Li2ZrWO6 (R3)

Li2ZrWO6 was modelled from Li2TiWO6 (R3; itself made from LiNbO3 by substitution) by replacing Ti by Zr.

PBE: plane-wave DFT (Quantum ESPRESSO), gave the structure
HSEsol: hybrid DFT (VASP), at the PBE geometry
PET-OMat-S: machine-learned potential, relaxed for itself
mBJ: DFT with a model potential (VASP), at the PBE geometry

Computing times, on virtual CPUs of a shared server
Method | k-points | One run
PBE (Quantum ESPRESSO) | 6×6×6 | 2.3 min on 4 CPUs
mBJ (VASP) | 6×6×6 | not given
HSEsol (VASP) | 3×3×3 | not given
PET-OMat-S | n/a | under 1 s on 1 CPU
One run is the wall time to compute the 10-atom cell from scratch, at fixed geometry with those k-points, plus any analysis of its bands, orbitals and charges, which differs between methods.

Spin-orbit coupling is left out of the properties listed below, though the crystal holds W. In PBE, the valence edge lies off the points of symmetry and was only roughly located, which at times puts the hole mass 10% or more off.

data_Li2ZrWO6
_symmetry_space_group_name_H-M 'R3'
_symmetry_Int_Tables_number 146
_cell_length_a 5.214
_cell_length_b 5.214
_cell_length_c 14.006
_cell_angle_alpha 90
_cell_angle_beta 90
_cell_angle_gamma 120
loop_
_atom_site_label
_atom_site_fract_x
_atom_site_fract_y
_atom_site_fract_z
Li1 0 0 0.2754
Li2 0 0 0.7843
O1 0.0392 0.3256 0.0619
O2 0.644 0.0283 0.2347
Zr1 0 0 0.4993
W1 0 0 0.9947

Li has 6 O at 2.02 to 2.37 Å; Zr has 6 O at 2.01 to 2.22 Å; W has 6 O at 1.86 to 2.02 Å.

Band gap (eV): PBE gives 3.24, HSEsol gives 4.44, mBJ gives 4.20
Formation energy (eV/atom): PBE gives −2.555
Volume per atom (Å³): PBE gives 10.99, PET-OMat-S gives 11.11
Bulk modulus (GPa): PET-OMat-S gives 123
Harmonic-mean hole mass (m_e): PBE gives 2.21

In PBE the gap is indirect; the valence edge is mainly O p.

At 0 K, PET-OMat-S finds no imaginary vibration in a supercell of 80 atoms.